Crystal record: TiInP2 (P4/mmm)

This crystal was derived from ScN (Fm-3m) by replacing 50% of the Sc by In in an ordered pattern, then replacing N by P, then replacing Sc by Ti.

Structure relaxed by r2SCAN in our DFT code. Relaxed separately: PBEsol (VASP), the machine-learned potential SevenNet-l3i5 and rVV10 (our DFT code).

Computing times, on virtual CPUs of a shared Intel Xeon (Granite Rapids) server
Method | k-points | One run
r2SCAN (our DFT code) | 9×9×7 | 29 s on 1 CPU
r2SCAN (VASP) | 9×9×7 | not given
PBEsol (VASP) | 9×9×7 | not given
rVV10 (our DFT code) | 9×9×7 | 7.2 s on 1 CPU
r2SCAN (our DFT code, second run) | 9×9×7 | 18 s on 1 CPU
SevenNet-l3i5 | n/a | under 1 s on 1 CPU
One run is the wall time to compute the 4-atom cell from scratch, at fixed geometry with those k-points, plus any analysis of its bands, orbitals and charges, which differs between methods.

A machine-learned potential finds that this structure, once disturbed, distorts and gains at least 33 meV per atom. The formation energy's elemental references include orthorhombic P. The density of states is a broadened average over interpolated bands, and can be 20% or more from the value at the Fermi level itself.

data_TiInP2
_symmetry_space_group_name_H-M 'P4/mmm'
_symmetry_Int_Tables_number 123
_cell_length_a 3.671
_cell_length_b 3.671
_cell_length_c 5.483
_cell_angle_alpha 90
_cell_angle_beta 90
_cell_angle_gamma 90
loop_
_atom_site_label
_atom_site_fract_x
_atom_site_fract_y
_atom_site_fract_z
P1 0 0 0.5
P2 0.5 0.5 0
Ti1 0 0 0
In1 0.5 0.5 0.5

Property | r2SCAN | PBEsol | SevenNet-l3i5 | rVV10
Formation energy (eV/atom) | −0.461 | −0.380 | −0.419 | −0.301
Volume per atom (Å³) | 18.47 | 18.00 | 18.60 | 19.16
Bulk modulus (GPa) | n/a | n/a | 92 | 91
Density of states at E_F (states/eV per atom) | 0.53 | 0.52 | n/a | 0.58
Shear modulus (GPa) | n/a | n/a | 40 | 49
Debye temperature from elasticity (K) | n/a | n/a | 356 | 391
Highest phonon at Γ (cm⁻¹) | n/a | 312 | 260 | 287

It has no band gap in r2SCAN, and the states at the Fermi level are mainly Ti d.

At 0 K, PBEsol finds it unstable, with imaginary vibration at the zone centre (down to 76i cm⁻¹).